Relaxed structures: CdMn3Se2Te2

In CdMn3Se2Te2 at 2 GPa, every Mn atom was replaced by Mg or Hg. Each began in the structure of CdMn3Se2Te2, and the atoms and the lattice relaxed at 2 GPa within its symmetry.

CdMn3Se2Te2 (R3m), at 2 GPa, spin-polarized, not the ground state, relaxed in r2SCAN:
{"group": "R3m", "cell": {"a": 4.324, "c": 42.327}, "sites": [["Cd", "3a", 0, 0, 0.6198], ["Mn", "3a", 0, 0, 0.1313], ["Mn", "3a", 0, 0, 0.3762], ["Mn", "3a", 0, 0, 0.8732], ["Se", "3a", 0, 0, 0.1908], ["Se", "3a", 0, 0, 0.9326], ["Te", "3a", 0, 0, 0.4402], ["Te", "3a", 0, 0, 0.6858]]}

CdMg3Se2Te2 (R3m), at 2 GPa, relaxed in r2SCAN:
{"group": "R3m", "cell": {"a": 4.354, "c": 42.653}, "sites": [["Cd", "3a", 0, 0, 0.6197], ["Mg", "3a", 0, 0, 0.1313], ["Mg", "3a", 0, 0, 0.3757], ["Mg", "3a", 0, 0, 0.8739], ["Se", "3a", 0, 0, 0.1908], ["Se", "3a", 0, 0, 0.9333], ["Te", "3a", 0, 0, 0.4402], ["Te", "3a", 0, 0, 0.6851]]}

CdMg3Se2Te2 (R3m), at 2 GPa, relaxed in PBEsol:
{"group": "R3m", "cell": {"a": 4.33, "c": 42.454}, "sites": [["Cd", "3a", 0, 0, 0.3805], ["Mg", "3a", 0, 0, 0.126], ["Mg", "3a", 0, 0, 0.6244], ["Mg", "3a", 0, 0, 0.8686], ["Se", "3a", 0, 0, 0.0663], ["Se", "3a", 0, 0, 0.8089], ["Te", "3a", 0, 0, 0.3153], ["Te", "3a", 0, 0, 0.56]]}

CdHg3Se2Te2 (R3m), at 2 GPa, relaxed in r2SCAN:
{"group": "R3m", "cell": {"a": 4.447, "c": 43.467}, "sites": [["Cd", "3a", 0, 0, 0.3803], ["Hg", "3a", 0, 0, 0.1252], ["Hg", "3a", 0, 0, 0.6247], ["Hg", "3a", 0, 0, 0.8702], ["Se", "3a", 0, 0, 0.0637], ["Se", "3a", 0, 0, 0.8094], ["Te", "3a", 0, 0, 0.3157], ["Te", "3a", 0, 0, 0.5607]]}

CdHg3Se2Te2 (R3m), at 2 GPa, relaxed in PBEsol:
{"group": "R3m", "cell": {"a": 4.408, "c": 43.124}, "sites": [["Cd", "3a", 0, 0, 0.3803], ["Hg", "3a", 0, 0, 0.1251], ["Hg", "3a", 0, 0, 0.6247], ["Hg", "3a", 0, 0, 0.8701], ["Se", "3a", 0, 0, 0.0637], ["Se", "3a", 0, 0, 0.8095], ["Te", "3a", 0, 0, 0.3157], ["Te", "3a", 0, 0, 0.5609]]}
